Crystal record: HfRu3AlN3 (P-6m2)

This crystal was modelled from HfTi3AlN3 (P-6m2; itself made from Ti4AlN3 by substitution) by replacing Ti by Ru.

Method
We optimised the atoms and lattice with plane-wave r2SCAN in VASP, keeping the symmetry. For comparison we relaxed it with PBEsol (GPAW) and the machine-learned potential PET-OMAD-S.

Computing times, on virtual CPUs of a shared server
Method | k-points | One run
r2SCAN (VASP) | 13×13×2 | not given
r2SCAN (GPAW) | 13×13×2 | 13 min on 8 CPUs
PBEsol (GPAW) | 13×13×2 | 4.5 min on 8 CPUs
LAK (VASP) | 13×13×2 | not given
PET-OMAD-S | n/a | under 1 s on 1 CPU
One run is the wall time to compute the 16-atom cell from scratch, at fixed geometry with those k-points, plus any analysis of its bands, orbitals and charges, which differs between methods.

A machine-learned potential finds that this structure, once disturbed, distorts and gains at least 102 meV per atom. The density of states is a broadened average over interpolated bands, and can be 20% or more from the value at the Fermi level itself.

Structure
The crystal is hexagonal (P-6m2). Its primitive cell in fractional coordinates:
a, b, c = 3.133, 3.133, 22.123 Å; α, β, γ = 90°, 90°, 120°
N 0.6667 0.3333 0.8653
N 0.3333 0.6667 0.3605
N 0 0 0.2463
N 0.6667 0.3333 0.1347
N 0.3333 0.6667 0.6395
N 0 0 0.7537
Al 0.6667 0.3333 0.5
Al 0.3333 0.6667 0
Ru 0.3333 0.6667 0.2036
Ru 0 0 0.4083
Ru 0 0 0.9085
Ru 0 0 0.5917
Ru 0 0 0.0915
Ru 0.3333 0.6667 0.7964
Hf 0.6667 0.3333 0.302
Hf 0.6667 0.3333 0.698

Properties
Property | Method and value
Formation energy (eV/atom) | r2SCAN gives −0.318, PBEsol gives −0.269, PET-OMAD-S gives −0.314
Volume per atom (Å³) | r2SCAN gives 11.75, PBEsol gives 11.59, PET-OMAD-S gives 11.54
Density of states within 0.4 eV of E_F (states/eV per atom) | r2SCAN gives 0.45, PBEsol gives 0.44

It has no band gap in r2SCAN, and the states at the Fermi level are mainly Ru d. In GPAW, r2SCAN gives a formation energy of −0.272 eV/atom. Local-orbital optB88-vdW in the program SIESTA disagrees on the formation energy, giving −0.453 eV/atom.

Stability
At 0 K, PET-OMAD-S finds it unstable, with imaginary vibration at the zone centre (down to 75i cm⁻¹).